Relaxed structures: Al6P2As3Sb

In Al6P2As3Sb, every Al atom was replaced by Ga or In. Each began in the structure of Al6P2As3Sb, and the atoms and the lattice relaxed within its symmetry.

Al6P2As3Sb (P3m1), relaxed in r2SCAN (our DFT code):
{"group": "P3m1", "cell": {"a": 4.013, "c": 19.86}, "sites": [["Al", "1b", "1/3", "2/3", 0.3198], ["Al", "1b", "1/3", "2/3", 0.674], ["Al", "1b", "1/3", "2/3", 0.997], ["Al", "1c", "2/3", "1/3", 0.1632], ["Al", "1c", "2/3", "1/3", 0.5088], ["Al", "1c", "2/3", "1/3", 0.8401], ["As", "1b", "1/3", "2/3", 0.1213], ["As", "1b", "1/3", "2/3", 0.7982], ["As", "1c", "2/3", "1/3", 0.6326], ["P", "1c", "2/3", "1/3", 0.2833], ["P", "1c", "2/3", "1/3", 0.9601], ["Sb", "1b", "1/3", "2/3", 0.4536]]}

Al6P2As3Sb (P3m1), relaxed in PBEsol (our DFT code):
{"group": "P3m1", "cell": {"a": 4.007, "c": 19.818}, "sites": [["Al", "1b", "1/3", "2/3", 0.3194], ["Al", "1b", "1/3", "2/3", 0.674], ["Al", "1b", "1/3", "2/3", 0.9969], ["Al", "1c", "2/3", "1/3", 0.1632], ["Al", "1c", "2/3", "1/3", 0.5087], ["Al", "1c", "2/3", "1/3", 0.8403], ["As", "1b", "1/3", "2/3", 0.1213], ["As", "1b", "1/3", "2/3", 0.7984], ["As", "1c", "2/3", "1/3", 0.6327], ["P", "1c", "2/3", "1/3", 0.2834], ["P", "1c", "2/3", "1/3", 0.9605], ["Sb", "1b", "1/3", "2/3", 0.4532]]}

Al6P2As3Sb (P3m1), relaxed in optB86b-vdW (VASP):
{"group": "P3m1", "cell": {"a": 4.027, "c": 19.952}, "sites": [["Al", "1b", "1/3", "2/3", 0.3194], ["Al", "1b", "1/3", "2/3", 0.6742], ["Al", "1b", "1/3", "2/3", 0.9969], ["Al", "1c", "2/3", "1/3", 0.1634], ["Al", "1c", "2/3", "1/3", 0.5087], ["Al", "1c", "2/3", "1/3", 0.8406], ["As", "1b", "1/3", "2/3", 0.1212], ["As", "1b", "1/3", "2/3", 0.7984], ["As", "1c", "2/3", "1/3", 0.6326], ["P", "1c", "2/3", "1/3", 0.2832], ["P", "1c", "2/3", "1/3", 0.9604], ["Sb", "1b", "1/3", "2/3", 0.4531]]}

Al6P2As3Sb (P3m1), relaxed in MS1 (VASP):
{"group": "P3m1", "cell": {"a": 4.028, "c": 19.941}, "sites": [["Al", "1b", "1/3", "2/3", 0.3196], ["Al", "1b", "1/3", "2/3", 0.6739], ["Al", "1b", "1/3", "2/3", 0.9969], ["Al", "1c", "2/3", "1/3", 0.1634], ["Al", "1c", "2/3", "1/3", 0.5088], ["Al", "1c", "2/3", "1/3", 0.8402], ["As", "1b", "1/3", "2/3", 0.1213], ["As", "1b", "1/3", "2/3", 0.7982], ["As", "1c", "2/3", "1/3", 0.6326], ["P", "1c", "2/3", "1/3", 0.2833], ["P", "1c", "2/3", "1/3", 0.9601], ["Sb", "1b", "1/3", "2/3", 0.4537]]}

Ga6P2As3Sb (P3m1), relaxed in r2SCAN (our DFT code):
{"group": "P3m1", "cell": {"a": 3.997, "c": 19.823}, "sites": [["As", "1b", "1/3", "2/3", 0.1215], ["As", "1b", "1/3", "2/3", 0.7976], ["As", "1c", "2/3", "1/3", 0.6316], ["Ga", "1b", "1/3", "2/3", 0.321], ["Ga", "1b", "1/3", "2/3", 0.6734], ["Ga", "1b", "1/3", "2/3", 0.9971], ["Ga", "1c", "2/3", "1/3", 0.1636], ["Ga", "1c", "2/3", "1/3", 0.5084], ["Ga", "1c", "2/3", "1/3", 0.8398], ["P", "1c", "2/3", "1/3", 0.2837], ["P", "1c", "2/3", "1/3", 0.9597], ["Sb", "1b", "1/3", "2/3", 0.4546]]}

Ga6P2As3Sb (P3m1), relaxed in PBEsol (our DFT code):
{"group": "P3m1", "cell": {"a": 3.989, "c": 19.778}, "sites": [["As", "1b", "1/3", "2/3", 0.1214], ["As", "1b", "1/3", "2/3", 0.7981], ["As", "1c", "2/3", "1/3", 0.632], ["Ga", "1b", "1/3", "2/3", 0.3199], ["Ga", "1b", "1/3", "2/3", 0.674], ["Ga", "1b", "1/3", "2/3", 0.9968], ["Ga", "1c", "2/3", "1/3", 0.1632], ["Ga", "1c", "2/3", "1/3", 0.5088], ["Ga", "1c", "2/3", "1/3", 0.8403], ["P", "1c", "2/3", "1/3", 0.2835], ["P", "1c", "2/3", "1/3", 0.9601], ["Sb", "1b", "1/3", "2/3", 0.4538]]}

Ga6P2As3Sb (P3m1), relaxed in optB86b-vdW (VASP):
{"group": "P3m1", "cell": {"a": 4.017, "c": 19.954}, "sites": [["As", "1b", "1/3", "2/3", 0.1213], ["As", "1b", "1/3", "2/3", 0.7981], ["As", "1c", "2/3", "1/3", 0.6319], ["Ga", "1b", "1/3", "2/3", 0.32], ["Ga", "1b", "1/3", "2/3", 0.6741], ["Ga", "1b", "1/3", "2/3", 0.9969], ["Ga", "1c", "2/3", "1/3", 0.1633], ["Ga", "1c", "2/3", "1/3", 0.5087], ["Ga", "1c", "2/3", "1/3", 0.8405], ["P", "1c", "2/3", "1/3", 0.2833], ["P", "1c", "2/3", "1/3", 0.9601], ["Sb", "1b", "1/3", "2/3", 0.4538]]}

Ga6P2As3Sb (P3m1), relaxed in MS1 (VASP):
{"group": "P3m1", "cell": {"a": 4.011, "c": 19.888}, "sites": [["As", "1b", "1/3", "2/3", 0.1218], ["As", "1b", "1/3", "2/3", 0.7979], ["As", "1c", "2/3", "1/3", 0.6311], ["Ga", "1b", "1/3", "2/3", 0.3194], ["Ga", "1b", "1/3", "2/3", 0.6737], ["Ga", "1b", "1/3", "2/3", 0.998], ["Ga", "1c", "2/3", "1/3", 0.1641], ["Ga", "1c", "2/3", "1/3", 0.5079], ["Ga", "1c", "2/3", "1/3", 0.8409], ["P", "1c", "2/3", "1/3", 0.2832], ["P", "1c", "2/3", "1/3", 0.9603], ["Sb", "1b", "1/3", "2/3", 0.4535]]}

In6P2As3Sb (P3m1), relaxed in r2SCAN (our DFT code):
{"group": "P3m1", "cell": {"a": 4.312, "c": 21.342}, "sites": [["As", "1b", "1/3", "2/3", 0.1216], ["As", "1b", "1/3", "2/3", 0.7977], ["As", "1c", "2/3", "1/3", 0.6317], ["In", "1b", "1/3", "2/3", 0.3208], ["In", "1b", "1/3", "2/3", 0.6735], ["In", "1b", "1/3", "2/3", 0.9971], ["In", "1c", "2/3", "1/3", 0.1633], ["In", "1c", "2/3", "1/3", 0.5083], ["In", "1c", "2/3", "1/3", 0.8397], ["P", "1c", "2/3", "1/3", 0.2841], ["P", "1c", "2/3", "1/3", 0.9602], ["Sb", "1b", "1/3", "2/3", 0.4538]]}

In6P2As3Sb (P3m1), relaxed in PBEsol (our DFT code):
{"group": "P3m1", "cell": {"a": 4.293, "c": 21.235}, "sites": [["As", "1b", "1/3", "2/3", 0.1215], ["As", "1b", "1/3", "2/3", 0.798], ["As", "1c", "2/3", "1/3", 0.6319], ["In", "1b", "1/3", "2/3", 0.3202], ["In", "1b", "1/3", "2/3", 0.6738], ["In", "1b", "1/3", "2/3", 0.997], ["In", "1c", "2/3", "1/3", 0.1631], ["In", "1c", "2/3", "1/3", 0.5084], ["In", "1c", "2/3", "1/3", 0.8401], ["P", "1c", "2/3", "1/3", 0.284], ["P", "1c", "2/3", "1/3", 0.9606], ["Sb", "1b", "1/3", "2/3", 0.4534]]}

In6P2As3Sb (P3m1), relaxed in optB86b-vdW (VASP):
{"group": "P3m1", "cell": {"a": 4.327, "c": 21.446}, "sites": [["As", "1b", "1/3", "2/3", 0.1215], ["As", "1b", "1/3", "2/3", 0.798], ["As", "1c", "2/3", "1/3", 0.6317], ["In", "1b", "1/3", "2/3", 0.3204], ["In", "1b", "1/3", "2/3", 0.6739], ["In", "1b", "1/3", "2/3", 0.997], ["In", "1c", "2/3", "1/3", 0.1633], ["In", "1c", "2/3", "1/3", 0.5083], ["In", "1c", "2/3", "1/3", 0.8402], ["P", "1c", "2/3", "1/3", 0.284], ["P", "1c", "2/3", "1/3", 0.9605], ["Sb", "1b", "1/3", "2/3", 0.4533]]}

In6P2As3Sb (P3m1), relaxed in MS1 (VASP):
{"group": "P3m1", "cell": {"a": 4.323, "c": 21.41}, "sites": [["As", "1b", "1/3", "2/3", 0.1213], ["As", "1b", "1/3", "2/3", 0.7976], ["As", "1c", "2/3", "1/3", 0.6318], ["In", "1b", "1/3", "2/3", 0.3216], ["In", "1b", "1/3", "2/3", 0.6736], ["In", "1b", "1/3", "2/3", 0.9967], ["In", "1c", "2/3", "1/3", 0.1633], ["In", "1c", "2/3", "1/3", 0.5084], ["In", "1c", "2/3", "1/3", 0.8394], ["P", "1c", "2/3", "1/3", 0.2843], ["P", "1c", "2/3", "1/3", 0.9598], ["Sb", "1b", "1/3", "2/3", 0.4544]]}

Ga6P2As3Sb (P3m1), held on the lattice of Al6P2As3Sb, relaxed in r2SCAN (our DFT code):
{"group": "P3m1", "cell": {"a": 4.013, "c": 19.861}, "sites": [["As", "1b", "1/3", "2/3", 0.1215], ["As", "1b", "1/3", "2/3", 0.7977], ["As", "1c", "2/3", "1/3", 0.6317], ["Ga", "1b", "1/3", "2/3", 0.3208], ["Ga", "1b", "1/3", "2/3", 0.6734], ["Ga", "1b", "1/3", "2/3", 0.9971], ["Ga", "1c", "2/3", "1/3", 0.1636], ["Ga", "1c", "2/3", "1/3", 0.5083], ["Ga", "1c", "2/3", "1/3", 0.8398], ["P", "1c", "2/3", "1/3", 0.2837], ["P", "1c", "2/3", "1/3", 0.9598], ["Sb", "1b", "1/3", "2/3", 0.4547]]}

Ga6P2As3Sb (P3m1), held on the lattice of Al6P2As3Sb, relaxed in PBEsol (our DFT code):
{"group": "P3m1", "cell": {"a": 4.007, "c": 19.818}, "sites": [["As", "1b", "1/3", "2/3", 0.1214], ["As", "1b", "1/3", "2/3", 0.7982], ["As", "1c", "2/3", "1/3", 0.6321], ["Ga", "1b", "1/3", "2/3", 0.3199], ["Ga", "1b", "1/3", "2/3", 0.674], ["Ga", "1b", "1/3", "2/3", 0.9968], ["Ga", "1c", "2/3", "1/3", 0.1631], ["Ga", "1c", "2/3", "1/3", 0.5088], ["Ga", "1c", "2/3", "1/3", 0.8402], ["P", "1c", "2/3", "1/3", 0.2835], ["P", "1c", "2/3", "1/3", 0.9601], ["Sb", "1b", "1/3", "2/3", 0.454]]}

Ga6P2As3Sb (P3m1), held on the lattice of Al6P2As3Sb, relaxed in optB86b-vdW (VASP):
{"group": "P3m1", "cell": {"a": 4.027, "c": 19.952}, "sites": [["As", "1b", "1/3", "2/3", 0.1214], ["As", "1b", "1/3", "2/3", 0.7982], ["As", "1c", "2/3", "1/3", 0.6319], ["Ga", "1b", "1/3", "2/3", 0.3199], ["Ga", "1b", "1/3", "2/3", 0.674], ["Ga", "1b", "1/3", "2/3", 0.9968], ["Ga", "1c", "2/3", "1/3", 0.1633], ["Ga", "1c", "2/3", "1/3", 0.5087], ["Ga", "1c", "2/3", "1/3", 0.8404], ["P", "1c", "2/3", "1/3", 0.2833], ["P", "1c", "2/3", "1/3", 0.9601], ["Sb", "1b", "1/3", "2/3", 0.4539]]}

Ga6P2As3Sb (P3m1), held on the lattice of Al6P2As3Sb, relaxed in MS1 (VASP):
{"group": "P3m1", "cell": {"a": 4.028, "c": 19.942}, "sites": [["As", "1b", "1/3", "2/3", 0.12], ["As", "1b", "1/3", "2/3", 0.799], ["As", "1c", "2/3", "1/3", 0.6325], ["Ga", "1b", "1/3", "2/3", 0.321], ["Ga", "1b", "1/3", "2/3", 0.6748], ["Ga", "1b", "1/3", "2/3", 0.9952], ["Ga", "1c", "2/3", "1/3", 0.1616], ["Ga", "1c", "2/3", "1/3", 0.5085], ["Ga", "1c", "2/3", "1/3", 0.8414], ["P", "1c", "2/3", "1/3", 0.2828], ["P", "1c", "2/3", "1/3", 0.9599], ["Sb", "1b", "1/3", "2/3", 0.4551]]}
